Relaxed structures: YGa2AlN4

In YGa2AlN4, a fraction x of the Al atoms was replaced by Sc. Every composition used one cell of 16 atoms with 2 of these sites, and the atoms and the lattice relaxed.

YGa2AlN4 (Pmm2), relaxed in HSE06 (VASP):
{"group": "Pmm2", "cell": {"a": 3.291, "b": 6.846, "c": 4.437}, "sites": [["Al", "1c", 0.5, 0, 0.5094], ["Ga", "2g", 0, 0.2292, 0.9996], ["N", "1a", 0, 0, 0.2785], ["N", "1b", 0, 0.5, 0.1811], ["N", "2h", 0.5, 0.2175, 0.7609], ["Y", "1d", 0.5, 0.5, 0.51]]}

YGa2AlN4 (Pmm2), relaxed in PBEsol (VASP):
{"group": "Pmm2", "cell": {"a": 3.289, "b": 6.842, "c": 4.435}, "sites": [["Al", "1c", 0.5, 0, 0.5083], ["Ga", "2g", 0, 0.23, 0.9998], ["N", "1a", 0, 0, 0.278], ["N", "1b", 0, 0.5, 0.182], ["N", "2h", 0.5, 0.2181, 0.7611], ["Y", "1d", 0.5, 0.5, 0.51]]}

Y2Ga4ScAlN8 (Amm2), relaxed in PBEsol (VASP):
{"group": "Amm2", "cell": {"a": 6.807, "b": 6.733, "c": 9.087}, "sites": [["Al", "2a", 0, 0, 0.4943], ["Ga", "8f", 0.2345, 0.2465, 0.75], ["N", "4c", 0.219, 0, 0.365], ["N", "4c", 0.2317, 0, 0.8651], ["N", "4d", 0, 0.2296, 0.6188], ["N", "4e", 0.5, 0.2479, 0.6536], ["Sc", "2a", 0, 0, 0.0048], ["Y", "2b", 0.5, 0, 0.001], ["Y", "2b", 0.5, 0, 0.4951]]}

YGa2ScN4 (Pmm2), relaxed in PBEsol (VASP):
{"group": "Pmm2", "cell": {"a": 3.383, "b": 6.793, "c": 4.728}, "sites": [["Ga", "2g", 0, 0.2409, 0.9999], ["N", "1a", 0, 0, 0.2427], ["N", "1b", 0, 0.5, 0.2029], ["N", "2h", 0.5, 0.2354, 0.7762], ["Sc", "1c", 0.5, 0, 0.5022], ["Y", "1d", 0.5, 0.5, 0.5]]}

YGa2ScN4 (Pmm2), relaxed in r2SCAN (VASP):
{"group": "Pmm2", "cell": {"a": 3.4, "b": 6.828, "c": 4.746}, "sites": [["Ga", "2g", 0, 0.2409, 0.9998], ["N", "1a", 0, 0, 0.242], ["N", "1b", 0, 0.5, 0.2017], ["N", "2h", 0.5, 0.2355, 0.7771], ["Sc", "1c", 0.5, 0, 0.5027], ["Y", "1d", 0.5, 0.5, 0.4998]]}
